Relaxed structures: LiNbS3

Biaxial strain was applied to LiNbS3 in the (0001) plane. Positive strain is tensile. The atoms and the rest of the lattice relaxed, so that the only stress is the imposed one.

LiNbS3 (R3c), +0.5% biaxial strain in the (0001) plane, relaxed in PBE (GPAW):
{"group": "R3c", "cell": {"a": 6.354, "c": 16.939}, "sites": [["Li", "6a", 0, 0, 0.2051], ["Nb", "6a", 0, 0, 0.0003], ["S", "18b", 0.003, 0.3665, 0.2688]]}

LiNbS3 (R3c), +1% biaxial strain in the (0001) plane, relaxed in PBE (GPAW):
{"group": "R3c", "cell": {"a": 6.386, "c": 16.875}, "sites": [["Li", "6a", 0, 0, 0.2059], ["Nb", "6a", 0, 0, 0], ["S", "18b", 0.0027, 0.3679, 0.2686]]}

LiNbS3 (R3c), +1.5% biaxial strain in the (0001) plane, relaxed in PBE (GPAW):
{"group": "R3c", "cell": {"a": 6.417, "c": 16.814}, "sites": [["Li", "6a", 0, 0, 0.2067], ["Nb", "6a", 0, 0, 0.4998], ["S", "18b", 0.0023, 0.3693, 0.2684]]}

LiNbS3 (R3c), +1.5% biaxial strain in the (0001) plane, other dimensions held, relaxed in PBE (GPAW):
{"group": "R3c", "cell": {"a": 6.417, "c": 17.003}, "sites": [["Li", "6a", 0, 0, 0.2065], ["Nb", "6a", 0, 0, 0.4991], ["S", "18b", 0.0024, 0.37, 0.2687]]}
